Relaxed structures: MoSSe

The S and Se atoms of MoSSe were arranged in different patterns on the sites that they share. All patterns used one cell of 12 atoms with 8 of these sites, and the atoms and the lattice relaxed.

MoSSe (P-3m1), relaxed in PBE+D3(BJ) (VASP):
{"group": "P-3m1", "cell": {"a": 3.212, "c": 24.806}, "sites": [["Mo", "2d", "1/3", "2/3", 0.37], ["Mo", "2d", "1/3", "2/3", 0.8799], ["S", "2d", "1/3", "2/3", 0.0584], ["S", "2d", "1/3", "2/3", 0.6918], ["Se", "2d", "1/3", "2/3", 0.1891], ["Se", "2d", "1/3", "2/3", 0.5611]]}
